Relaxed structures: CsGaTe2

In CsGaTe2, every Ga atom was replaced by Al, Sc or In. Each began in the structure of CsGaTe2, and the atoms and the lattice relaxed within its symmetry.

CsGaTe2 (C2), relaxed in PBEsol (our DFT code):
{"group": "C2", "cell": {"a": 13.565, "b": 7.949, "c": 6.84, "beta": 98.46}, "sites": [["Cs", "4c", 0.1696, 0.9835, 0.2874], ["Ga", "2a", 0, 0.6203, 0], ["Ga", "2b", 0, 0.6153, 0.5], ["Te", "4c", 0.1061, 0.7981, 0.7797], ["Te", "4c", 0.1136, 0.4585, 0.2824]]}

CsGaTe2 (C2), relaxed in SOGGA (VASP):
{"group": "C2", "cell": {"a": 13.491, "b": 7.895, "c": 6.813, "beta": 98.19}, "sites": [["Cs", "4c", 0.1702, 0.9808, 0.2871], ["Ga", "2a", 0, 0.621, 0], ["Ga", "2b", 0, 0.6158, 0.5], ["Te", "4c", 0.1065, 0.7998, 0.7786], ["Te", "4c", 0.1144, 0.4588, 0.2813]]}

CsAlTe2 (C2), relaxed in SOGGA (VASP):
{"group": "C2", "cell": {"a": 13.622, "b": 7.969, "c": 6.646, "beta": 95.57}, "sites": [["Al", "2a", 0, 0.6186, 0], ["Al", "2b", 0, 0.616, 0.5], ["Cs", "4c", 0.1794, 0.9825, 0.2792], ["Te", "4c", 0.1027, 0.8044, 0.7694], ["Te", "4c", 0.1138, 0.4537, 0.2717]]}

CsScTe2 (started in Ama2), relaxed in SOGGA (VASP):
{"group": "C2", "cell": {"a": 14.068, "b": 7.641, "c": 6.958, "beta": 90.0}, "sites": [["Cs", "4c", 0.2023, 0.0321, 0.7501], ["Sc", "2a", 0, 0.3865, 0], ["Sc", "2b", 0, 0.3866, 0.5], ["Te", "4c", 0.0971, 0.1718, 0.25], ["Te", "4c", 0.1242, 0.5517, 0.75]]}

CsInTe2 (C2), relaxed in SOGGA (VASP):
{"group": "C2", "cell": {"a": 13.699, "b": 8.031, "c": 7.182, "beta": 99.79}, "sites": [["Cs", "4c", 0.1674, 0.9827, 0.2867], ["In", "2a", 0, 0.6179, 0], ["In", "2b", 0, 0.612, 0.5], ["Te", "4c", 0.1123, 0.8079, 0.7848], ["Te", "4c", 0.1242, 0.4523, 0.2893]]}

CsInTe2 (C2), relaxed in r2SCAN (our DFT code):
{"group": "C2", "cell": {"a": 14.292, "b": 8.179, "c": 7.28, "beta": 99.78}, "sites": [["Cs", "4c", 0.1709, 0.9849, 0.2886], ["In", "2a", 0, 0.6173, 0], ["In", "2b", 0, 0.6136, 0.5], ["Te", "4c", 0.1067, 0.8059, 0.7845], ["Te", "4c", 0.1173, 0.4516, 0.2891]]}

CsAlTe2 (C2), held on the lattice of CsGaTe2, relaxed in PBEsol (our DFT code):
{"group": "C2", "cell": {"a": 13.566, "b": 7.949, "c": 6.839, "beta": 98.45}, "sites": [["Al", "2a", 0, 0.6187, 0], ["Al", "2b", 0, 0.6161, 0.5], ["Cs", "4c", 0.1738, 0.9851, 0.2869], ["Te", "4c", 0.1041, 0.8001, 0.7792], ["Te", "4c", 0.1123, 0.4552, 0.2821]]}

CsAlTe2 (C2), held on the lattice of CsGaTe2, relaxed in SOGGA (VASP):
{"group": "C2", "cell": {"a": 13.492, "b": 7.892, "c": 6.813, "beta": 98.12}, "sites": [["Al", "2a", 0, 0.6198, 0], ["Al", "2b", 0, 0.6168, 0.5], ["Cs", "4c", 0.1751, 0.9817, 0.2863], ["Te", "4c", 0.1045, 0.803, 0.7778], ["Te", "4c", 0.1132, 0.4549, 0.2807]]}

CsAlTe2 (C2), held on the lattice of CsGaTe2, relaxed in r2SCAN (our DFT code):
{"group": "C2", "cell": {"a": 13.999, "b": 8.049, "c": 6.885, "beta": 97.59}, "sites": [["Al", "2a", 0, 0.6189, 0], ["Al", "2b", 0, 0.6171, 0.5], ["Cs", "4c", 0.1789, 0.9849, 0.2852], ["Te", "4c", 0.0993, 0.7996, 0.7757], ["Te", "4c", 0.1073, 0.4554, 0.2785]]}
